Tetragonal HfNi2Si3 from first principles

HfNi2Si3 was derived from VNi2Si3 (P-4m2; itself made from NiSi2 by substitution) by replacing V by Hf.

The DFT code relaxed the cell in r2SCAN, with the DFT code's soft PAW datasets, plane waves to 500 eV, Gaussian smearing of 0.1 eV. A copy was also relaxed with the hybrid HSE06, PBEsol and the machine-learned potential SevenNet-l3i5.

Computing times, on virtual CPUs of a shared AMD EPYC server
Method | k-points | One run
r2SCAN | 11×11×7 | 61 s on 1 CPU
PBEsol | 11×11×7 | 41 s on 1 CPU
r2SCAN+rVV10 | 11×11×7 | 34 s on 1 CPU
HSE06 | 9×9×6 | 41 s on 6 CPUs
HISS | 9×9×6 | 42 s on 6 CPUs
SevenNet-l3i5 | n/a | under 1 s on 1 CPU
One run is the wall time to compute the 6-atom cell from scratch, at fixed geometry with those k-points, plus any analysis of its bands, orbitals and charges, which differs between methods.

The properties listed below are for a state with no moment on Ni. HSE06 tends to make a metal's bands too wide and its moments too large, so a GGA is often nearer to measurement. The density of states is a broadened average over interpolated bands, and can be 20% or more from the value at the Fermi level itself.

The crystal is tetragonal (P-4m2). Its primitive cell in fractional coordinates:
a, b, c = 3.936, 3.936, 5.693 Å; α, β, γ = 90°, 90°, 90°
Si 0.5 0.5 0
Si 0.5 0.5 0.5
Si 0 0 0.5
Hf 0 0 0
Ni 0.5 0 0.7297
Ni 0 0.5 0.2703

Property | r2SCAN | HSE06 | PBEsol | SevenNet-l3i5
Formation energy (eV/atom) | −0.465 | −0.470 | −0.525 | −0.543
Volume per atom (Å³) | 14.70 | 14.68 | 14.59 | 14.88
Bulk modulus (GPa) | n/a | 158 | 155 | 157
Density of states at E_F (states/eV per atom) | 0.30 | 0.24 | 0.35 | n/a
Shear modulus (GPa) | n/a | 49 | 50 | 34
Debye temperature from elasticity (K) | n/a | 358 | 361 | 301
Highest phonon at Γ (cm⁻¹) | 377 | 376 | 366 | 379

It has no band gap in r2SCAN, and the states at the Fermi level are mainly Ni d, Si p and Hf d. It has none in HSE06 or HISS either.

At 0 K, r2SCAN finds no imaginary vibration at the zone centre.